Relaxed structures: NpCo2Ge2

In NpCo2Ge2, every Np atom was replaced by Y, La or Gd. Each began in the structure of NpCo2Ge2, and the atoms and the lattice relaxed within its symmetry.

NpCo2Ge2 (I4/mmm), spin-polarized, relaxed in PBEsol+U:
{"group": "I4/mmm", "cell": {"a": 3.892, "c": 10.035}, "sites": [["Co", "4d", 0, 0.5, 0.25], ["Ge", "4e", 0, 0, 0.3731], ["Np", "2a", 0, 0, 0]]}

NpCo2Ge2 (I4/mmm), spin-polarized, relaxed in HSE06 (doubtful: the cells may be in different spin or electronic states, so their differences needn't come from the stated change):
{"group": "I4/mmm", "cell": {"a": 4.01, "c": 9.944}, "sites": [["Co", "4d", 0, 0.5, 0.25], ["Ge", "4e", 0, 0, 0.3719], ["Np", "2a", 0, 0, 0]]}

YCo2Ge2 (I4/mmm), relaxed in PBEsol+U:
{"group": "I4/mmm", "cell": {"a": 3.902, "c": 10.015}, "sites": [["Co", "4d", 0, 0.5, 0.25], ["Ge", "4e", 0, 0, 0.3723], ["Y", "2a", 0, 0, 0]]}

LaCo2Ge2 (I4/mmm), relaxed in PBEsol+U:
{"group": "I4/mmm", "cell": {"a": 4.007, "c": 10.305}, "sites": [["Co", "4d", 0, 0.5, 0.25], ["Ge", "4e", 0, 0, 0.3649], ["La", "2a", 0, 0, 0]]}

LaCo2Ge2 (I4/mmm), relaxed in HSE06:
{"group": "I4/mmm", "cell": {"a": 4.031, "c": 10.308}, "sites": [["Co", "4d", 0, 0.5, 0.25], ["Ge", "4e", 0, 0, 0.3633], ["La", "2a", 0, 0, 0]]}

GdCo2Ge2 (I4/mmm), spin-polarized, not the ground state, relaxed in PBEsol+U:
{"group": "I4/mmm", "cell": {"a": 3.92, "c": 10.063}, "sites": [["Co", "4d", 0, 0.5, 0.25], ["Gd", "2a", 0, 0, 0], ["Ge", "4e", 0, 0, 0.3714]]}

GdCo2Ge2 (I4/mmm), spin-polarized, not the ground state, relaxed in HSE06 (doubtful: the cells may be in different spin or electronic states, so their differences needn't come from the stated change):
{"group": "I4/mmm", "cell": {"a": 4.046, "c": 9.963}, "sites": [["Co", "4d", 0, 0.5, 0.25], ["Gd", "2a", 0, 0, 0], ["Ge", "4e", 0, 0, 0.3705]]}

GdCo2Ge2 (I4/mmm), held on the lattice of NpCo2Ge2, spin-polarized, relaxed in PBEsol:
{"group": "I4/mmm", "cell": {"a": 3.892, "c": 10.036}, "sites": [["Co", "4d", 0, 0.5, 0.25], ["Gd", "2a", 0, 0, 0], ["Ge", "4e", 0, 0, 0.3721]]}

GdCo2Ge2 (I4/mmm), held on the lattice of NpCo2Ge2, spin-polarized, relaxed in PBEsol+U:
{"group": "I4/mmm", "cell": {"a": 3.892, "c": 10.035}, "sites": [["Co", "4d", 0, 0.5, 0.25], ["Gd", "2a", 0, 0, 0], ["Ge", "4e", 0, 0, 0.372]]}
